Relaxed structures: Sn6Ge3Si5

In Sn6Ge3Si5, one Sn atom in 12 (site 5 of 6) was replaced by Mg, Al or Bi. All runs used one cell of 28 atoms, in which the atoms and the lattice relaxed.

Sn6Ge3Si5 (P1), relaxed in r2SCAN:
28
Lattice="0.0007 -8.4192 0.0001 9.2562 -2.1055 0.042 -3.8532 -4.2094 9.495" pbc="T T T"
Si 5.998 -6.315 0.627
Si 5.997 -2.105 0.627
Si 4.768 -8.42 1.053
Si 4.767 -4.21 1.053
Sn 0.635 -6.314 2.006
Sn 0.635 -2.105 2.005
Sn 8.109 -10.525 2.16
Sn 8.109 -6.315 2.16
Si 3.85 -8.42 3.278
Si 3.849 -4.21 3.278
Ge 2.612 -10.524 3.78
Ge 2.612 -6.315 3.78
Sn -1.888 -8.419 4.773
Sn -1.888 -4.21 4.773
Sn 5.64 -8.42 5.136
Sn 5.64 -4.21 5.136
Si 1.808 -10.524 6.108
Si 1.808 -6.314 6.108
Sn 0.33 -8.419 6.467
Sn 0.329 -4.21 6.467
Sn 4.767 -12.629 7.786
Sn 4.766 -8.419 7.786
Si 3.244 -10.524 8.004
Si 3.244 -6.314 8.004
Ge -0.828 -12.629 8.856
Ge -0.829 -8.419 8.856
Ge -2.179 -10.524 9.101
Ge -2.18 -6.315 9.101

Sn6Ge3Si5 (P1), relaxed in PBE:
28
Lattice="-0.0032 -8.4743 0.0008 9.3827 -2.115 0.0469 -3.9038 -4.2395 9.5971" pbc="T T T"
Si 6.063 -6.354 0.63
Si 6.065 -2.117 0.629
Si 4.832 -8.472 1.066
Si 4.834 -4.235 1.065
Sn 0.649 -6.356 2.033
Sn 0.651 -2.119 2.033
Sn 8.196 -10.589 2.177
Sn 8.198 -6.352 2.177
Si 3.91 -8.474 3.305
Si 3.911 -4.237 3.304
Ge 2.658 -10.592 3.827
Ge 2.66 -6.355 3.826
Sn -1.903 -8.476 4.823
Sn -1.901 -4.239 4.823
Sn 5.7 -8.472 5.199
Sn 5.702 -4.235 5.199
Si 1.846 -10.593 6.18
Si 1.848 -6.356 6.18
Sn 0.349 -8.474 6.538
Sn 0.35 -4.237 6.538
Sn 4.816 -12.711 7.886
Sn 4.818 -8.474 7.885
Si 3.272 -10.592 8.1
Si 3.274 -6.355 8.099
Ge -0.833 -12.713 8.954
Ge -0.832 -8.476 8.954
Ge -2.212 -10.594 9.198
Ge -2.21 -6.357 9.198

Mg substituting for Sn (site 5 of 6) in Sn6Ge3Si5 (P1), 1 in 12, relaxed in r2SCAN:
28
Lattice="-0.0017 -8.1069 0.002 9.4469 -2.0247 0.0604 -3.9158 -4.0564 9.5556" pbc="T T T"
Si 6.122 -6.078 0.584
Si 6.128 -2.025 0.644
Si 4.851 -8.097 1.076
Si 4.847 -4.059 1.054
Sn 0.662 -5.99 1.995
Sn 0.675 -2.107 1.987
Sn 8.248 -10.133 2.196
Sn 8.085 -6.061 2.275
Si 3.906 -8.109 3.292
Si 3.924 -4.052 3.29
Ge 2.632 -10.14 3.813
Ge 2.627 -6.075 3.825
Sn -1.921 -8.098 4.818
Mg -1.729 -4.099 4.871
Sn 5.655 -7.993 5.187
Sn 5.698 -4.188 5.164
Si 1.898 -10.139 6.16
Si 1.915 -6.073 6.199
Sn 0.348 -8.103 6.512
Sn 0.375 -4.055 6.513
Sn 4.897 -12.152 7.843
Sn 4.933 -8.117 7.88
Si 3.319 -10.116 8.043
Si 3.341 -6.098 8.097
Ge -0.767 -12.156 8.909
Ge -0.811 -8.109 8.906
Ge -2.214 -10.146 9.148
Ge -2.189 -6.066 9.15

Mg substituting for Sn (site 5 of 6) in Sn6Ge3Si5 (P1), 1 in 12, relaxed in PBE:
28
Lattice="-0.0042 -8.1827 0.0039 9.548 -2.0407 0.0726 -3.9479 -4.0977 9.6351" pbc="T T T"
Si 6.166 -6.133 0.588
Si 6.186 -2.042 0.654
Si 4.903 -8.173 1.091
Si 4.898 -4.093 1.062
Sn 0.658 -6.01 2.025
Sn 0.682 -2.152 2.018
Sn 8.342 -10.222 2.203
Sn 8.118 -6.1 2.329
Si 3.952 -8.183 3.314
Si 3.985 -4.093 3.313
Ge 2.68 -10.238 3.855
Ge 2.669 -6.126 3.86
Sn -1.94 -8.169 4.847
Mg -1.728 -4.178 4.951
Sn 5.701 -8.064 5.241
Sn 5.782 -4.25 5.2
Si 1.937 -10.226 6.222
Si 1.961 -6.132 6.259
Sn 0.367 -8.173 6.554
Sn 0.416 -4.092 6.576
Sn 4.945 -12.268 7.912
Sn 4.978 -8.194 7.972
Si 3.354 -10.214 8.125
Si 3.377 -6.154 8.18
Ge -0.768 -12.269 8.993
Ge -0.806 -8.186 8.975
Ge -2.238 -10.237 9.228
Ge -2.206 -6.127 9.23

Al substituting for Sn (site 5 of 6) in Sn6Ge3Si5 (P1), 1 in 12, relaxed in r2SCAN:
28
Lattice="0.002 -8.2523 0.0006 9.3063 -2.0652 0.0287 -3.887 -4.1259 9.4983" pbc="T T T"
Si 6.049 -6.189 0.61
Si 6.033 -2.064 0.618
Si 4.785 -8.248 1.044
Si 4.785 -4.131 1.045
Sn 0.646 -6.151 1.998
Sn 0.663 -2.105 2.003
Sn 8.134 -10.326 2.172
Sn 8.056 -6.187 2.271
Si 3.884 -8.247 3.277
Si 3.89 -4.131 3.281
Ge 2.635 -10.318 3.796
Ge 2.612 -6.188 3.787
Sn -1.93 -8.25 4.797
Al -1.845 -4.127 4.779
Sn 5.699 -8.121 5.111
Sn 5.703 -4.262 5.115
Si 1.806 -10.339 6.109
Si 1.808 -6.167 6.114
Sn 0.238 -4.128 6.397
Sn 0.316 -8.253 6.456
Sn 4.799 -12.38 7.746
Sn 4.794 -8.253 7.744
Si 3.247 -10.318 7.988
Si 3.243 -6.189 8.004
Ge -0.827 -12.379 8.834
Ge -0.838 -8.252 8.846
Ge -2.213 -10.319 9.099
Ge -2.216 -6.186 9.095

Al substituting for Sn (site 5 of 6) in Sn6Ge3Si5 (P1), 1 in 12, relaxed in PBE:
28
Lattice="0.0024 -8.3242 0.0011 9.4093 -2.0837 0.0289 -3.9299 -4.1622 9.5853" pbc="T T T"
Si 6.104 -6.243 0.61
Si 6.091 -2.083 0.622
Si 4.842 -8.321 1.053
Si 4.841 -4.167 1.054
Sn 0.652 -6.197 2.02
Sn 0.674 -2.129 2.027
Sn 8.217 -10.417 2.186
Sn 8.126 -6.239 2.29
Si 3.936 -8.319 3.299
Si 3.943 -4.17 3.303
Ge 2.681 -10.41 3.834
Ge 2.652 -6.242 3.822
Sn -1.958 -8.323 4.846
Al -1.857 -4.164 4.829
Sn 5.758 -8.18 5.16
Sn 5.763 -4.312 5.164
Si 1.836 -10.43 6.168
Si 1.839 -6.221 6.172
Sn 0.332 -8.324 6.506
Sn 0.255 -4.166 6.45
Sn 4.836 -12.489 7.825
Sn 4.832 -8.325 7.821
Si 3.272 -10.409 8.066
Si 3.266 -6.244 8.085
Ge -0.83 -12.488 8.913
Ge -0.84 -8.323 8.923
Ge -2.24 -10.408 9.18
Ge -2.244 -6.241 9.176

Bi substituting for Sn (site 5 of 6) in Sn6Ge3Si5 (P1), 1 in 12, relaxed in r2SCAN:
28
Lattice="-0.0085 -8.5005 0.0005 9.2425 -2.1158 0.0715 -3.8231 -4.2548 9.4969" pbc="T T T"
Si 5.943 -6.373 0.645
Si 5.958 -2.119 0.641
Si 4.773 -8.498 1.063
Si 4.778 -4.243 1.058
Sn 0.631 -6.395 2.012
Sn 0.632 -2.107 2.015
Sn 8.122 -6.366 2.094
Sn 8.08 -10.615 2.157
Si 3.828 -8.496 3.271
Si 3.831 -4.251 3.266
Ge 2.624 -10.623 3.778
Ge 2.626 -6.373 3.78
Sn -1.853 -8.5 4.759
Bi -1.882 -4.257 4.796
Sn 5.57 -8.579 5.176
Sn 5.581 -4.157 5.161
Si 1.841 -10.604 6.116
Si 1.838 -6.396 6.114
Sn 0.349 -8.5 6.491
Sn 0.454 -4.247 6.566
Sn 4.761 -12.752 7.84
Sn 4.768 -8.494 7.86
Si 3.252 -10.624 8.036
Si 3.251 -6.371 8.028
Ge -0.823 -12.752 8.898
Ge -0.807 -8.503 8.88
Ge -2.146 -10.621 9.104
Ge -2.134 -6.383 9.111

Bi substituting for Sn (site 5 of 6) in Sn6Ge3Si5 (P1), 1 in 12, relaxed in PBE:
28
Lattice="-0.0085 -8.5862 0.0002 9.3496 -2.1372 0.0681 -3.8715 -4.2972 9.5919" pbc="T T T"
Si 6.003 -6.437 0.644
Si 6.018 -2.14 0.641
Si 4.831 -8.584 1.072
Si 4.836 -4.286 1.068
Sn 0.636 -6.462 2.036
Sn 0.637 -2.127 2.041
Sn 8.211 -6.431 2.099
Sn 8.165 -10.723 2.164
Si 3.88 -8.581 3.292
Si 3.884 -4.294 3.29
Ge 2.668 -10.729 3.815
Ge 2.666 -6.436 3.818
Sn -1.872 -8.584 4.805
Bi -1.908 -4.3 4.84
Sn 5.627 -8.668 5.228
Sn 5.642 -4.196 5.213
Si 1.87 -10.71 6.177
Si 1.866 -6.46 6.176
Sn 0.365 -8.586 6.553
Sn 0.464 -4.289 6.624
Sn 4.797 -12.88 7.922
Sn 4.802 -8.58 7.944
Si 3.271 -10.732 8.119
Si 3.271 -6.434 8.111
Ge -0.832 -12.88 8.984
Ge -0.815 -8.588 8.968
Ge -2.179 -10.727 9.193
Ge -2.166 -6.447 9.202
